Orthorhombic WV3O8 from first principles

This crystal was derived from NbV3O8 (Cmmm; itself made from VO2 by substitution) by replacing Nb by W.

Method
Structure relaxed by PBE in the program Quantum ESPRESSO. Also run on that structure: rev-vdW-DF2+U (VASP; U = 4.2 eV on Ti d, U = 3.25 eV on V d). Relaxed separately: the machine-learned potential SevenNet-l3i5.

Computing times, on virtual CPUs of a shared server
Method | k-points | One run
PBE (Quantum ESPRESSO) | 6×6×5 | 2.3 min on 8 CPUs
rev-vdW-DF2+U (VASP) | 6×6×5 | not given
SevenNet-l3i5 | n/a | 1.2 s on 1 CPU
One run is the wall time to compute the 12-atom cell from scratch, at fixed geometry with those k-points, plus any analysis of its bands, orbitals and charges, which differs between methods.

A machine-learned potential finds that this structure, once disturbed, distorts and gains at least 6 meV per atom. Spin-orbit coupling is left out of the properties listed below, though the crystal holds W. The spins were started parallel, and another order may lie lower.

Structure
The crystal is orthorhombic (Cmmm). Its primitive cell in extended XYZ format, in Å:
12
Lattice="3.3115 -3.2603 0 3.3115 3.2603 0 0 0 5.829" pbc="T T T"
O 3.311 -1.327 0
O 3.311 1.327 0
O 5.292 0 1.491
O 1.331 0 1.491
O 3.311 -1.302 2.915
O 3.311 1.302 2.915
O 5.292 0 4.338
O 1.331 0 4.338
V 0 0 0
V 3.311 0 1.376
V 3.311 0 4.453
W 0 0 2.915

Stability
At 0 K, SevenNet-l3i5 finds it unstable, with imaginary vibration at the zone centre (down to 578i cm⁻¹).

Properties
Property | Method and value
Band gap (eV) | PBE gives 0.00, rev-vdW-DF2+U gives 0.13
Formation energy (eV/atom) | PBE gives −2.277
Spin moment per atom (μB) | PBE gives 0.41, rev-vdW-DF2+U gives 0.42
Volume per atom (Å³) | PBE gives 10.49, SevenNet-l3i5 gives 11.02
Bulk modulus (GPa) | SevenNet-l3i5 gives 207

It has no band gap in PBE, and the states at the Fermi level are mainly V d.